Computed properties of Al7P4As3 (Cm)

Al7P4As3 was modelled from In7P4As3 (Cm; itself made from InP by substitution) by replacing In by Al.

VASP relaxed the cell in PBEsol, with PBE PAW potentials (Al, P, As), a 450 eV cutoff, Gaussian smearing of 0.02 eV. That geometry also served for r2SCAN (GPAW). A copy was also relaxed with the machine-learned potential PET-OMAD-S.

Computing times, on virtual CPUs of a shared server
Method | k-points | One run
PBEsol (VASP) | 6×6×3 | not given
r2SCAN (GPAW) | 6×6×3 | 14 min on 4 CPUs
PET-OMAD-S | n/a | under 1 s on 1 CPU
One run is the wall time to compute the 14-atom cell from scratch, at fixed geometry with those k-points, plus any analysis of its bands, orbitals and charges, which differs between methods.

The formation energy's elemental references include orthorhombic P.

data_Al7P4As3
_symmetry_space_group_name_H-M 'Cm'
_symmetry_Int_Tables_number 8
_cell_length_a 17.125
_cell_length_b 3.934
_cell_length_c 9.624
_cell_angle_alpha 90
_cell_angle_beta 111.96
_cell_angle_gamma 90
loop_
_atom_site_label
_atom_site_fract_x
_atom_site_fract_y
_atom_site_fract_z
P1 0.1398 0 0.681
P2 0.5698 0 0.9636
P3 0.001 0 0.2513
P4 0.4313 0 0.5335
As1 0.286 0 0.1067
As2 0.7138 0 0.3956
As3 0.8583 0 0.8187
Al1 0.0028 0 0.0052
Al2 0.4322 0 0.2874
Al3 0.8617 0 0.5669
Al4 0.2823 0 0.8503
Al5 0.7103 0 0.1391
Al6 0.14 0 0.4343
Al7 0.5707 0 0.7165

At 0 K, PET-OMAD-S finds no imaginary vibration in a supercell of 28 atoms.

Property | Method and value
Band gap (eV) | PBEsol gives 1.31, r2SCAN gives 1.78
Formation energy (eV/atom) | PBEsol gives −0.509, PET-OMAD-S gives −0.506
Volume per atom (Å³) | PBEsol gives 21.48, PET-OMAD-S gives 21.45
Bulk modulus (GPa) | PET-OMAD-S gives 77
Harmonic-mean hole mass (m_e) | PBEsol gives 0.30

In PBEsol the gap is indirect; the valence edge is mainly As p and P p.